Relaxed structures: Li2GaAlO4

Biaxial strain was applied to Li2GaAlO4 in the (001) plane. Positive strain is tensile. Indices refer to the conventional cell of the ordered crystal (Pc). The atoms and the rest of the lattice relaxed, so that the only stress is the imposed one.

Li2GaAlO4 (Pc), +1% biaxial strain in the (001) plane, relaxed in PBEsol (VASP):
{"group": "Pc", "cell": {"a": 5.004, "b": 6.394, "c": 5.296, "beta": 90.01}, "sites": [["Al", "2a", 0.5046, 0.1217, 0.0812], ["Ga", "2a", 0.0054, 0.3729, 0.9216], ["Li", "2a", 0.0003, 0.122, 0.417], ["Li", "2a", 0.4993, 0.372, 0.5805], ["O", "2a", 0.376, 0.3542, 0.942], ["O", "2a", 0.4021, 0.0993, 0.4008], ["O", "2a", 0.8601, 0.137, 0.0694], ["O", "2a", 0.8987, 0.3851, 0.5875]]}

Li2GaAlO4 (Pc), +2% biaxial strain in the (001) plane, relaxed in PBEsol (VASP):
{"group": "Pc", "cell": {"a": 5.054, "b": 6.457, "c": 5.261, "beta": 90.01}, "sites": [["Al", "2a", 0.5051, 0.1221, 0.0804], ["Ga", "2a", 0.0062, 0.3723, 0.9226], ["Li", "2a", 0.0005, 0.1217, 0.4175], ["Li", "2a", 0.5002, 0.3726, 0.5801], ["O", "2a", 0.3737, 0.3528, 0.9437], ["O", "2a", 0.4031, 0.0986, 0.402], ["O", "2a", 0.8578, 0.1382, 0.0674], ["O", "2a", 0.8997, 0.3862, 0.5862]]}

Li2GaAlO4 (Pc), +3% biaxial strain in the (001) plane, relaxed in PBEsol (VASP):
{"group": "Pc", "cell": {"a": 5.103, "b": 6.52, "c": 5.228, "beta": 90.0}, "sites": [["Al", "2a", 0.4943, 0.1225, 0.9203], ["Ga", "2a", 0.9931, 0.3718, 0.0764], ["Li", "2a", 0.4991, 0.3732, 0.4202], ["Li", "2a", 0.9995, 0.1213, 0.5821], ["O", "2a", 0.0991, 0.3873, 0.415], ["O", "2a", 0.1444, 0.1395, 0.9346], ["O", "2a", 0.5957, 0.0978, 0.5968], ["O", "2a", 0.6284, 0.3514, 0.0547]]}

Li2GaAlO4 (Pc), +3% biaxial strain in the (001) plane, other dimensions held, relaxed in PBEsol (VASP):
{"group": "Pc", "cell": {"a": 5.103, "b": 6.52, "c": 5.333, "beta": 90.01}, "sites": [["Al", "2a", 0.5052, 0.1219, 0.0786], ["Ga", "2a", 0.0064, 0.3727, 0.9242], ["Li", "2a", 0.5004, 0.3731, 0.5817], ["Li", "2a", 0.9991, 0.1217, 0.4163], ["O", "2a", 0.3714, 0.3511, 0.9453], ["O", "2a", 0.4059, 0.0959, 0.3977], ["O", "2a", 0.8558, 0.1405, 0.0659], ["O", "2a", 0.9023, 0.3884, 0.5903]]}
